Relaxed structures: Mg3ZnS4

The amount of In in Mg3ZnS4 was varied, by putting it in place of one Mg atom in cells of 32 and 16 atoms. In each cell the atoms and the lattice relaxed.

In substituting for Mg in Mg3ZnS4 (Pm-3m), 8.33% In, relaxed in PBE (VASP):
{"group": "I4/mmm", "cell": {"a": 10.432, "c": 10.488}, "sites": [["In", "2a", 0, 0, 0], ["Mg", "2b", 0, 0, 0.5], ["Mg", "4c", 0, 0.5, 0], ["Mg", "16n", 0, 0.252, 0.2523], ["S", "4d", 0, 0.5, 0.25], ["S", "4e", 0, 0, 0.2529], ["S", "8f", 0.25, 0.25, 0.25], ["S", "8i", 0, 0.2518, 0], ["S", "8j", 0, 0.2503, 0.5], ["Zn", "8h", 0.2481, 0.2481, 0.5]]}

In substituting for Mg in Mg3ZnS4 (Pm-3m), 16.7% In, relaxed in PBE (VASP):
{"group": "I4/mmm", "cell": {"a": 7.423, "c": 10.552}, "sites": [["In", "2a", 0, 0, 0], ["Mg", "2b", 0, 0, 0.5], ["Mg", "8f", 0.25, 0.25, 0.25], ["S", "4d", 0, 0.5, 0.25], ["S", "4e", 0, 0, 0.2548], ["S", "8h", 0.2459, 0.2459, 0.5], ["Zn", "4c", 0, 0.5, 0]]}
